Relaxed structures: PdGe

In PdGe, one Ge atom in 16 was replaced by Al or Si. All runs used one cell of 32 atoms, in which the atoms and the lattice relaxed.

Al substituting for Ge in PdGe (Pnma), 1 in 16, relaxed in PBEsol (VASP):
32
Lattice="-5.7503 0 -6.2358 5.7503 0 -6.2357 5.7503 -7.0429 0" pbc="T T T"
Pd -0.028 -0.87 -11.284
Pd 2.854 -4.402 -10.538
Ge 6.813 -6.155 -9.837
Ge 1.043 -2.657 -9.825
Ge 4.69 -4.402 -8.861
Ge -1.068 -0.903 -8.872
Pd 2.913 -6.166 -8.175
Pd 8.658 -6.14 -8.183
Pd 2.913 -2.637 -8.175
Pd 5.775 -6.183 -7.416
Pd 0.037 -2.633 -7.413
Pd 5.775 -2.62 -7.416
Ge 1.807 -4.402 -6.735
Ge 7.559 -4.402 -6.733
Ge -3.924 -0.889 -6.713
Ge 1.827 -0.872 -6.713
Ge 9.685 -6.159 -5.765
Ge -1.816 -2.645 -5.765
Ge 3.937 -6.164 -5.736
Ge 3.937 -2.64 -5.736
Pd -0.032 -4.402 -5.065
Pd 5.717 -4.402 -5.063
Pd -0.028 -0.89 -5.049
Pd 2.838 -4.402 -4.299
Pd -2.912 -0.89 -4.293
Pd 2.838 -0.87 -4.293
Ge 6.794 -6.146 -3.589
Ge 1.062 -2.648 -3.601
Al 4.713 -4.402 -2.64
Ge -1.068 -0.858 -2.636
Pd 2.907 -2.664 -1.947
Pd 5.787 -6.171 -1.177

Si substituting for Ge in PdGe (Pnma), 1 in 16, relaxed in PBEsol (VASP):
32
Lattice="-5.7628 0 -6.2222 5.7638 0 -6.2231 5.7633 -7.0278 -0.0005" pbc="T T T"
Pd -0.025 -0.855 -11.279
Pd 2.844 -4.392 -10.506
Ge 6.839 -6.145 -9.81
Ge 1.051 -2.632 -9.815
Ge 4.698 -4.392 -8.85
Ge -1.061 -0.885 -8.845
Pd 2.911 -6.153 -8.159
Pd 8.706 -6.101 -8.166
Pd 2.911 -2.632 -8.159
Pd 5.8 -6.145 -7.395
Pd 0.004 -2.712 -7.432
Pd 5.8 -2.639 -7.395
Ge 1.839 -4.392 -6.696
Ge 7.567 -4.392 -6.682
Ge -3.95 -0.883 -6.723
Ge 1.814 -0.874 -6.724
Ge 3.945 -6.165 -5.74
Ge 9.706 -6.143 -5.739
Ge -1.821 -2.641 -5.738
Ge 3.945 -2.619 -5.74
Pd -0.026 -0.901 -5.056
Pd -0.021 -4.392 -5.035
Pd 5.701 -4.392 -5.008
Pd 2.886 -4.392 -4.264
Pd -2.913 -0.881 -4.285
Pd 2.85 -0.876 -4.285
Ge 6.814 -6.152 -3.593
Ge 1.075 -2.64 -3.587
Si 4.691 -4.392 -2.65
Ge -1.061 -0.872 -2.623
Pd 2.943 -2.683 -1.943
Pd 5.767 -6.073 -1.21
